Relaxed structures: AlGa3Sn4S4

Hydrostatic pressure was applied to AlGa3Sn4S4. The atoms and the lattice relaxed at each pressure.

AlGa3Sn4S4 (Pm), unstable to distortion according to a learned potential, relaxed in rVV10 (doubtful: the cell's symmetry or starting geometry may have kept it from a lower structure):
{"group": "Pm", "cell": {"a": 6.234, "b": 3.555, "c": 14.089, "beta": 98.72}, "sites": [["Al", "1a", 0.6045, 0, 0.3186], ["Ga", "1a", 0.3876, 0, 0.6944], ["Ga", "1b", 0.1047, 0.5, 0.3027], ["Ga", "1b", 0.879, 0.5, 0.6876], ["S", "1a", 0.2985, 0, 0.3886], ["S", "1a", 0.6836, 0, 0.6062], ["S", "1b", 0.1926, 0.5, 0.6128], ["S", "1b", 0.7975, 0.5, 0.3897], ["Sn", "1a", 0.5318, 0, 0.8916], ["Sn", "1a", 0.5769, 0, 0.1158], ["Sn", "1b", 0.9503, 0.5, 0.8837], ["Sn", "1b", 0.993, 0.5, 0.1084]]}

AlGa3Sn4S4 (Pm), unstable to distortion according to a learned potential, relaxed in r2SCAN+rVV10 (doubtful: the cell's symmetry or starting geometry may have kept it from a lower structure):
{"group": "Pm", "cell": {"a": 6.06, "b": 3.463, "c": 13.908, "beta": 98.3}, "sites": [["Al", "1a", 0.6021, 0, 0.3093], ["Ga", "1a", 0.4001, 0, 0.6999], ["Ga", "1b", 0.0985, 0.5, 0.2981], ["Ga", "1b", 0.8915, 0.5, 0.6949], ["S", "1a", 0.2932, 0, 0.3823], ["S", "1a", 0.6975, 0, 0.6124], ["S", "1b", 0.2039, 0.5, 0.6187], ["S", "1b", 0.7953, 0.5, 0.3852], ["Sn", "1a", 0.5012, 0, 0.8943], ["Sn", "1a", 0.5772, 0, 0.1114], ["Sn", "1b", 0.0054, 0.5, 0.1055], ["Sn", "1b", 0.9341, 0.5, 0.8879]]}

AlGa3Sn4S4 (Pm), at 1.5 GPa, relaxed in rVV10 (doubtful: the cells may differ in a second way, such as a distortion that only some of them made, so their differences needn't come from the stated change):
{"group": "Pm", "cell": {"a": 6.243, "b": 3.531, "c": 13.472, "beta": 98.25}, "sites": [["Al", "1a", 0.6152, 0, 0.3238], ["Ga", "1a", 0.3839, 0, 0.6863], ["Ga", "1b", 0.1107, 0.5, 0.2938], ["Ga", "1b", 0.894, 0.5, 0.6986], ["S", "1a", 0.2971, 0, 0.3875], ["S", "1a", 0.7017, 0, 0.6117], ["S", "1b", 0.1892, 0.5, 0.6033], ["S", "1b", 0.8118, 0.5, 0.3932], ["Sn", "1a", 0.4926, 0, 0.8902], ["Sn", "1a", 0.5104, 0, 0.1173], ["Sn", "1b", 0.0771, 0.5, 0.8963], ["Sn", "1b", 0.9164, 0.5, 0.0981]]}

AlGa3Sn4S4 (Pm), at 3 GPa, relaxed in rVV10 (doubtful: the cells may differ in a second way, such as a distortion that only some of them made, so their differences needn't come from the stated change):
{"group": "Pm", "cell": {"a": 6.165, "b": 3.496, "c": 13.193, "beta": 98.33}, "sites": [["Al", "1a", 0.6086, 0, 0.32], ["Ga", "1a", 0.3736, 0, 0.6904], ["Ga", "1b", 0.1098, 0.5, 0.2956], ["Ga", "1b", 0.8805, 0.5, 0.6996], ["S", "1a", 0.2958, 0, 0.3913], ["S", "1a", 0.6883, 0, 0.609], ["S", "1b", 0.1797, 0.5, 0.6044], ["S", "1b", 0.8063, 0.5, 0.3929], ["Sn", "1a", 0.4885, 0, 0.1106], ["Sn", "1a", 0.5662, 0, 0.8893], ["Sn", "1b", 0.0911, 0.5, 0.8979], ["Sn", "1b", 0.9115, 0.5, 0.0989]]}

AlGa3Sn4S4 (Pm), at 3 GPa, relaxed in r2SCAN+rVV10 (doubtful: the cells may differ in a second way, such as a distortion that only some of them made, so their differences needn't come from the stated change):
{"group": "Pm", "cell": {"a": 6.041, "b": 3.423, "c": 13.255, "beta": 97.62}, "sites": [["Al", "1a", 0.6152, 0, 0.3165], ["Ga", "1a", 0.3846, 0, 0.6911], ["Ga", "1b", 0.1048, 0.5, 0.2944], ["Ga", "1b", 0.8977, 0.5, 0.7001], ["S", "1a", 0.2939, 0, 0.3844], ["S", "1a", 0.7037, 0, 0.6146], ["S", "1b", 0.1943, 0.5, 0.605], ["S", "1b", 0.8087, 0.5, 0.3935], ["Sn", "1a", 0.4815, 0, 0.8907], ["Sn", "1a", 0.5215, 0, 0.1137], ["Sn", "1b", 0.0622, 0.5, 0.8957], ["Sn", "1b", 0.9319, 0.5, 0.1002]]}

AlGa3Sn4S4 (Pm), at 4.5 GPa, relaxed in rVV10 (doubtful: the cells may differ in a second way, such as a distortion that only some of them made, so their differences needn't come from the stated change):
{"group": "Pm", "cell": {"a": 6.127, "b": 3.464, "c": 12.971, "beta": 98.07}, "sites": [["Al", "1a", 0.6117, 0, 0.3166], ["Ga", "1a", 0.3727, 0, 0.6939], ["Ga", "1b", 0.1162, 0.5, 0.2968], ["Ga", "1b", 0.8755, 0.5, 0.6986], ["S", "1a", 0.3021, 0, 0.3937], ["S", "1a", 0.6835, 0, 0.6064], ["S", "1b", 0.1798, 0.5, 0.6051], ["S", "1b", 0.8084, 0.5, 0.3928], ["Sn", "1a", 0.4628, 0, 0.1066], ["Sn", "1a", 0.5906, 0, 0.8905], ["Sn", "1b", 0.0911, 0.5, 0.8983], ["Sn", "1b", 0.9054, 0.5, 0.1007]]}

AlGa3Sn4S4 (Pm), at 4.5 GPa, relaxed in r2SCAN+rVV10 (doubtful: the cells may differ in a second way, such as a distortion that only some of them made, so their differences needn't come from the stated change):
{"group": "Pm", "cell": {"a": 5.943, "b": 3.387, "c": 13.177, "beta": 97.81}, "sites": [["Al", "1a", 0.6109, 0, 0.3149], ["Ga", "1a", 0.385, 0, 0.6926], ["Ga", "1b", 0.1051, 0.5, 0.2969], ["Ga", "1b", 0.8936, 0.5, 0.6983], ["S", "1a", 0.2946, 0, 0.3888], ["S", "1a", 0.6993, 0, 0.6106], ["S", "1b", 0.1937, 0.5, 0.6046], ["S", "1b", 0.8059, 0.5, 0.3943], ["Sn", "1a", 0.5086, 0, 0.1116], ["Sn", "1a", 0.51, 0, 0.891], ["Sn", "1b", 0.0554, 0.5, 0.8945], ["Sn", "1b", 0.9377, 0.5, 0.1017]]}
